Relaxed structures: InGaZnO4

In InGaZnO4, one In atom in 4 was replaced by Be, Er or Lu. All runs used one cell of 28 atoms, in which the atoms and the lattice relaxed.

InGaZnO4 (R3m), relaxed in PBEsol:
{"group": "R3m", "cell": {"a": 3.315, "c": 25.751}, "sites": [["Ga", "3a", 0, 0, 0.5688], ["In", "3a", 0, 0, 0.7846], ["O", "3a", 0, 0, 0.0767], ["O", "3a", 0, 0, 0.4929], ["O", "3a", 0, 0, 0.6454], ["O", "3a", 0, 0, 0.9028], ["Zn", "3a", 0, 0, 0.0003]]}

Be substituting for In in InGaZnO4 (R3m), 1 in 4, spin-polarized, relaxed in PBEsol:
{"group": "R3m", "cell": {"a": 6.538, "c": 25.879}, "sites": [["Be", "3a", 0, 0, 0.7445], ["Ga", "3a", 0, 0, 0.9315], ["Ga", "9b", 0.1667, 0.3334, 0.2658], ["In", "9b", 0.169, 0.3379, 0.0481], ["O", "3a", 0, 0, 0.0094], ["O", "3a", 0, 0, 0.4251], ["O", "3a", 0, 0, 0.5927], ["O", "3a", 0, 0, 0.8532], ["O", "9b", 0.0046, 0.5023, 0.5942], ["O", "9b", 0.0047, 0.5023, 0.8531], ["O", "9b", 0.016, 0.508, 0.0051], ["O", "9b", 0.0439, 0.522, 0.4218], ["Zn", "3a", 0, 0, 0.5005], ["Zn", "9b", 0.0009, 0.5004, 0.4978]]}

Be substituting for In in InGaZnO4 (R3m), 1 in 4, spin-polarized, relaxed in r2SCAN:
{"group": "R3m", "cell": {"a": 6.523, "c": 26.017}, "sites": [["Be", "3a", 0, 0, 0.7466], ["Ga", "3a", 0, 0, 0.931], ["Ga", "9b", 0.0002, 0.5001, 0.9319], ["In", "9b", 0.1684, 0.3369, 0.0482], ["O", "3a", 0, 0, 0.0093], ["O", "3a", 0, 0, 0.4247], ["O", "3a", 0, 0, 0.5941], ["O", "3a", 0, 0, 0.8532], ["O", "9b", 0.0035, 0.5018, 0.8534], ["O", "9b", 0.0048, 0.5024, 0.5944], ["O", "9b", 0.0216, 0.5108, 0.0043], ["O", "9b", 0.0437, 0.5218, 0.4218], ["Zn", "3a", 0, 0, 0.4999], ["Zn", "9b", 0.0005, 0.5003, 0.4979]]}

Er substituting for In in InGaZnO4 (R3m), 1 in 4, spin-polarized, relaxed in PBEsol:
{"group": "R3m", "cell": {"a": 6.683, "c": 25.601}, "sites": [["Er", "3a", 0, 0, 0.2893], ["Ga", "3a", 0, 0, 0.0693], ["Ga", "9b", 0.1681, 0.3363, 0.4021], ["In", "9b", 0.167, 0.334, 0.6169], ["O", "3a", 0, 0, 0.1465], ["O", "3a", 0, 0, 0.3961], ["O", "3a", 0, 0, 0.5763], ["O", "3a", 0, 0, 0.9931], ["O", "9b", 0.0033, 0.5017, 0.5766], ["O", "9b", 0.0039, 0.502, 0.145], ["O", "9b", 0.1675, 0.335, 0.7379], ["O", "9b", 0.1747, 0.3493, 0.3267], ["Zn", "3a", 0, 0, 0.5003], ["Zn", "9b", 0.0002, 0.5001, 0.4998]]}

Er substituting for In in InGaZnO4 (R3m), 1 in 4, spin-polarized, relaxed in r2SCAN:
{"group": "R3m", "cell": {"a": 6.68, "c": 25.611}, "sites": [["Er", "3a", 0, 0, 0.7106], ["Ga", "3a", 0, 0, 0.9307], ["Ga", "9b", 0.0033, 0.5016, 0.9313], ["In", "9b", 0.0005, 0.5002, 0.7163], ["O", "3a", 0, 0, 0.0068], ["O", "3a", 0, 0, 0.4238], ["O", "3a", 0, 0, 0.6035], ["O", "3a", 0, 0, 0.8537], ["O", "9b", 0.0017, 0.5009, 0.5957], ["O", "9b", 0.0168, 0.5084, 0.0066], ["O", "9b", 0.1685, 0.337, 0.1886], ["O", "9b", 0.1687, 0.3375, 0.7566], ["Zn", "3a", 0, 0, 0.4998], ["Zn", "9b", 0.1668, 0.3336, 0.8336]]}

Lu substituting for In in InGaZnO4 (R3m), 1 in 4, relaxed in PBEsol:
{"group": "R3m", "cell": {"a": 6.664, "c": 25.643}, "sites": [["Ga", "3a", 0, 0, 0.9308], ["Ga", "9b", 0.0027, 0.5013, 0.9313], ["In", "9b", 0.0005, 0.5003, 0.7163], ["Lu", "3a", 0, 0, 0.7108], ["O", "3a", 0, 0, 0.0072], ["O", "3a", 0, 0, 0.4237], ["O", "3a", 0, 0, 0.603], ["O", "3a", 0, 0, 0.8539], ["O", "9b", 0.0008, 0.5004, 0.4232], ["O", "9b", 0.0015, 0.5007, 0.596], ["O", "9b", 0.0117, 0.5059, 0.0068], ["O", "9b", 0.1682, 0.3364, 0.1883], ["Zn", "3a", 0, 0, 0.4996], ["Zn", "9b", 0.0002, 0.5001, 0.4999]]}

Lu substituting for In in InGaZnO4 (R3m), 1 in 4, relaxed in r2SCAN:
{"group": "R3m", "cell": {"a": 6.658, "c": 25.664}, "sites": [["Ga", "3a", 0, 0, 0.0691], ["Ga", "9b", 0.1679, 0.3359, 0.402], ["In", "9b", 0.1669, 0.3337, 0.6172], ["Lu", "3a", 0, 0, 0.2886], ["O", "3a", 0, 0, 0.1459], ["O", "3a", 0, 0, 0.3978], ["O", "3a", 0, 0, 0.5764], ["O", "3a", 0, 0, 0.993], ["O", "9b", 0.0008, 0.5004, 0.5768], ["O", "9b", 0.0028, 0.5014, 0.1448], ["O", "9b", 0.1674, 0.3348, 0.7371], ["O", "9b", 0.1724, 0.3448, 0.3267], ["Zn", "3a", 0, 0, 0.5003], ["Zn", "9b", 0, 0.5, 0.5001]]}
